Relaxed structures: Zr3Ge3N8

In Zr3Ge3N8, a fraction x of the Ge atoms was replaced by Si. Every composition used one cell of 14 atoms with 3 of these sites, and the atoms and the lattice relaxed.

Zr3Si3N8 (C2), unstable to distortion according to a learned potential, relaxed in PBE (GPAW):
{"group": "C2", "cell": {"a": 9.385, "b": 7.4, "c": 6.703, "beta": 133.45}, "sites": [["N", "4c", 0.0332, 0.2811, 0.8095], ["N", "4c", 0.0336, 0.7413, 0.7454], ["N", "4c", 0.2105, 0.9502, 0.2008], ["N", "4c", 0.2346, 0.5441, 0.2344], ["Si", "2a", 0, 0.4152, 0], ["Si", "4c", 0.2356, 0.7469, 0.0931], ["Zr", "2b", 0, 0.5531, 0.5], ["Zr", "4c", 0.0673, 0.0021, 0.3195]]}
